Crystal record: Zr4Ta4Al3Ga (Amm2)

This crystal was derived from ZrNbGa (I4/mmm) by replacing 75% of the Ga by Al in an ordered pattern, then replacing Nb by Ta.

We optimised the atoms and lattice with plane-wave PBEsol, keeping the symmetry. For comparison we relaxed it with the hybrid HSE12+SOC and the machine-learned potential PET-OMAD-S.

Computing times, on virtual CPUs of a shared AMD EPYC server
Method | k-points | One run
PBEsol | 6×6×6 | 80 s on 1 CPU
r2SCAN | 6×6×6 | 82 s on 1 CPU
HSE12+SOC | 6×6×6 | 13 min on 16 CPUs
PET-OMAD-S | n/a | under 1 s on 1 CPU
One run is the wall time to compute the 12-atom cell from scratch, at fixed geometry with those k-points, plus any analysis of its bands, orbitals and charges, which differs between methods.

PBEsol: This metal's phonons change too much with the k-mesh or smearing to give. HSE12+SOC tends to make a metal's bands too wide and its moments too large, so a GGA is often nearer to measurement. HSE12 is a refit of the screened hybrid HSE06, with more exact exchange. The density of states is a broadened average over interpolated bands, and can be 20% or more from the value at the Fermi level itself.

Formation energy (eV/atom): PBEsol gives −0.300, PET-OMAD-S gives −0.316
Volume per atom (Å³): PBEsol gives 18.87, HSE12+SOC gives 19.27, PET-OMAD-S gives 18.98
Bulk modulus (GPa): PET-OMAD-S gives 128
Density of states within 0.4 eV of E_F (states/eV per atom): PBEsol gives 0.79, HSE12+SOC gives 0.59

It has no band gap in PBEsol, and the states at the Fermi level are mainly Zr d and Ta d. It has none in HSE12+SOC either.

At 0 K, PBEsol finds a vibration that is very soft or unstable.

The crystal is orthorhombic (Amm2). Its primitive cell in extended XYZ format, in Å:
12
Lattice="-3.8711 3.8711 0 -3.87 -3.87 0 -1.935 -1.935 7.556" pbc="T T T"
Al -3.87 -3.87 5.539
Al -3.871 0.001 5.536
Al -5.806 -1.934 2.024
Ga -1.935 -1.935 2.024
Zr -3.87 -3.87 2.664
Zr -3.871 0.001 2.663
Zr -5.806 -1.934 4.888
Zr -1.935 -1.935 4.873
Ta -3.869 1.936 0.003
Ta -3.872 -1.935 0.003
Ta -1.935 0.002 0.003
Ta -5.806 -0.001 0.003